Ba4CuAuSb2 (P4/mmm)

This crystal was modelled from Ba2AuP (Fm-3m) by replacing P by As, then making a 1 + 1 superlattice of Au and Cu (001) planes (on the ordered crystal's own axes), then replacing As by Sb.

Method
The geometry is from HSE06 (VASP, 520 eV cutoff) under symmetry constraints. Single-point runs followed with the hybrid HSE12s (VASP). Values from the machine-learned potential PET-OMat-S and PBEsol (GPAW) follow a separate relaxation.

Computing times, on virtual CPUs of a shared Intel Xeon server
Method | k-points | One run
HSE06 (VASP) | 3×3×2 | not given
PBEsol (GPAW) | 4×4×3 | 96 s on 2 CPUs
r2SCAN (VASP) | 4×4×3 | not given
rSCAN (VASP) | 4×4×3 | not given
HSE12s (VASP) | 3×3×2 | not given
PET-OMat-S | n/a | under 1 s on 1 CPU
One run is the wall time to compute the 8-atom cell from scratch, at fixed geometry with those k-points, plus any analysis of its bands, orbitals and charges, which differs between methods. Semilocal runs correct the energies, forces and stresses of HSE06 (VASP) and HSE12s (VASP) for a coarse k-mesh, and a single run's time leaves them out.

Spin-orbit coupling is left out of the properties listed below, though the crystal holds Sb. HSE12s is a refit of the screened hybrid HSE06, with more exact exchange of half the range. The HSE06 k-mesh is coarse, which can put its gap about 0.05 eV off.

Structure
The crystal is tetragonal (P4/mmm). Its primitive cell in POSCAR format:
Ba4CuAuSb2
1.0
0.001 -5.8405 0.0003
-5.8405 -0.001 -0.0003
0.0005 -0.0005 -8.2686
Sb Ba Cu Au
2 4 1 1
Direct
0.5 0.5 0
0 0 0.5
0.5 0 0.7495
0 0.5 0.2505
0 0.5 0.7495
0.5 0 0.2505
0 0 0
0.5 0.5 0.5

Properties
Property | Method and value
Band gap (eV) | HSE06 gives 0.64, HSE12s gives 0.53, PBEsol gives 0.28
Formation energy (eV/atom) | HSE06 gives −0.870, PET-OMat-S gives −0.737, PBEsol gives −0.723
Volume per atom (Å³) | HSE06 gives 35.26, PET-OMat-S gives 35.90, PBEsol gives 33.49
Bulk modulus (GPa) | PET-OMat-S gives 29, PBEsol gives 35
Harmonic-mean electron mass (m_e) | HSE06 gives 0.180, HSE12s gives 0.181
Harmonic-mean hole mass (m_e) | HSE06 gives 0.16, HSE12s gives 0.15
Shear modulus (GPa) | PET-OMat-S gives 14, PBEsol gives 18
Debye temperature from elasticity (K) | PET-OMat-S gives 155, PBEsol gives 172

In HSE06 the gap is indirect.

Stability
At 0 K, PBEsol finds no imaginary vibration at the zone centre.